Crystal record: LiMgTeI (R3m)

The starting structure is a calculated one from the Alexandria database (agm005190758).

We optimised the atoms and lattice with plane-wave r2SCAN in VASP, keeping the symmetry. For comparison we relaxed it with PBEsol (Quantum ESPRESSO).

Computing times, on virtual CPUs of a shared AMD EPYC server
Method | k-points | One run
r2SCAN (VASP) | 8×8×8 | not given
PBEsol (Quantum ESPRESSO) | 8×8×8 | 3.3 min on 1 CPU
mTASK (VASP) | 8×8×8 | not given
HSE06 (VASP) | 4×4×4 | not given
DD-RSH-CAM (VASP) | 4×4×4 | not given
One run is the wall time to compute the 4-atom cell from scratch, at fixed geometry with those k-points, plus any analysis of its bands, orbitals and charges, which differs between methods. One run of DD-RSH-CAM (VASP) leaves out the run for its permittivity.

Spin-orbit coupling is left out of the properties listed below, though the crystal holds I and Te. The formation energy's elemental references include the I2 molecule. For the thermal conductivity, force constants were fitted to randomly displaced supercells, with k-meshes of their own, for the phonons' Boltzmann equation with three-phonon, four-phonon and isotope scattering. The crystal is perfect, ordered and at its 0 K volume, and conduction and scattering by electrons are left out. With r2SCAN or PBEsol, half of about 90 measured crystals came within a fifth and nine in ten within a factor of 2, not counting the softest and most anharmonic, for which no value is given. Where no program gave Born charges under r2SCAN, PBEsol's were used, which in eleven tests changed a value by up to 4%. A learned potential lacks long-range dipole forces, and is typically 10 to 25% from DFT.

data_LiMgTeI
_symmetry_space_group_name_H-M 'R3m'
_symmetry_Int_Tables_number 160
_cell_length_a 4.557
_cell_length_b 4.557
_cell_length_c 22.312
_cell_angle_alpha 90
_cell_angle_beta 90
_cell_angle_gamma 120
loop_
_atom_site_label
_atom_site_fract_x
_atom_site_fract_y
_atom_site_fract_z
Li1 0 0 0.9999
Mg1 0 0 0.5065
Te1 0 0 0.8773
I1 0 0 0.3781

At 0 K, PBEsol finds no imaginary vibration at the zone centre, though the machine-learned potential PET-OMat-S+D3(BJ) finds almost no stiffness against one strain.

Property | r2SCAN | PBEsol
Band gap (eV) | 3.42 | 2.69
Formation energy (eV/atom) | −1.256 | −1.061
Volume per atom (Å³) | 33.44 | 32.79
Mean lattice thermal conductivity at 300 K (W/(m K)) | 3.92 | 3.03

In r2SCAN the gap is direct; the valence edge is mainly Te p; the conduction edge is mainly Te s and Mg s. mTASK in the program VASP disagrees on the band gap, giving 5.52 eV. The hybrid DD-RSH-CAM in the program VASP disagrees on the band gap, giving 4.32 eV.